Crystal record: CdSnS2 (R3m)

The starting structure is that of InSe (R3m), with Se replaced by S and In replaced by equal parts of Cd and Sn in one ordered arrangement.

How was it computed?
Quantum ESPRESSO relaxed the cell in rev-vdW-DF2, with SPMS 1.0 norm-conserving PBE pseudopotentials, cutoffs of 60 Ry for the orbitals and 240 Ry for the density, and Gaussian smearing of 0.02 eV. That geometry also served for the hybrid HSE06@PBE (GPAW) and r2SCAN (VASP).

Computing times, on virtual CPUs of a shared server
Method | k-points | One run
rev-vdW-DF2 (Quantum ESPRESSO) | 8×8×8 | 3.5 min on 4 CPUs
r2SCAN (VASP) | 8×8×8 | not given
HSE06@PBE (GPAW) | 5×5×5 | not given
One run is the wall time to compute the 4-atom cell from scratch, at fixed geometry with those k-points, plus any analysis of its bands, orbitals and charges, which differs between methods.

A machine-learned potential finds that this structure, once disturbed, distorts and gains at least 126 meV per atom. The HSE06@PBE k-mesh misses a band edge, which was reached by a step of 0.14 eV along the rev-vdW-DF2 bands. The formation energy's elemental references include the S8 molecule. In rev-vdW-DF2, the valence edge lies off the points of symmetry and was only roughly located, which at times puts the hole mass 10% or more off.

What does the calculation predict?
Band gap (eV): rev-vdW-DF2 gives 0.81, HSE06@PBE gives 1.33, r2SCAN gives 0.94
Formation energy (eV/atom): rev-vdW-DF2 gives −0.419
Volume per atom (Å³): rev-vdW-DF2 gives 27.83
Harmonic-mean electron mass (m_e): r2SCAN gives 0.453
Harmonic-mean hole mass (m_e): rev-vdW-DF2 gives 0.85, r2SCAN gives 0.81

In rev-vdW-DF2 the gap is indirect; the valence edge is mainly S p; the conduction edge is mainly Sn p and S p.

Where are the atoms?
Trigonal, R3m (No. 160, hexagonal axes), with a = 4.072 Å, c = 23.259 Å
S 3a (0, 0, 0.6228), 3a (0, 0, 0.8348)
Cd 3a (0, 0, 0.9857)
Sn 3a (0, 0, 0.1145)